Relaxed structures: CuSeS

Biaxial strain was applied to CuSeS in the (001) plane. Positive strain is tensile. Indices refer to the conventional cell of the ordered crystal (Pca21). The atoms and the rest of the lattice relaxed, so that the only stress is the imposed one.

CuSeS (Pca21), +1% biaxial strain in the (001) plane, relaxed in PBE (GPAW):
{"group": "Pca2_1", "cell": {"a": 6.066, "b": 6.078, "c": 5.951}, "sites": [["Cu", "4a", 0.0113, 0.7694, 0.0012], ["S", "4a", 0.1041, 0.8569, 0.3925], ["Se", "4a", 0.1062, 0.3545, 0.1064]]}

CuSeS (Pca21), +2% biaxial strain in the (001) plane, relaxed in PBE (GPAW):
{"group": "Pca2_1", "cell": {"a": 6.126, "b": 6.138, "c": 5.889}, "sites": [["Cu", "4a", 0.0108, 0.7703, 0.0011], ["S", "4a", 0.1032, 0.8565, 0.391], ["Se", "4a", 0.1043, 0.3533, 0.1078]]}

CuSeS (Pca21), +3% biaxial strain in the (001) plane, relaxed in PBE (GPAW):
{"group": "Pca2_1", "cell": {"a": 6.186, "b": 6.198, "c": 5.829}, "sites": [["Cu", "4a", 0.0106, 0.7714, 0.0011], ["S", "4a", 0.1024, 0.8561, 0.3895], ["Se", "4a", 0.1024, 0.3522, 0.1095]]}

CuSeS (Pca21), +3% biaxial strain in the (001) plane, other dimensions held, relaxed in PBE (GPAW):
{"group": "Pca2_1", "cell": {"a": 6.186, "b": 6.198, "c": 6.01}, "sites": [["Cu", "4a", 0.0107, 0.7708, 0.0009], ["S", "4a", 0.1025, 0.8556, 0.3925], ["Se", "4a", 0.103, 0.3516, 0.1066]]}
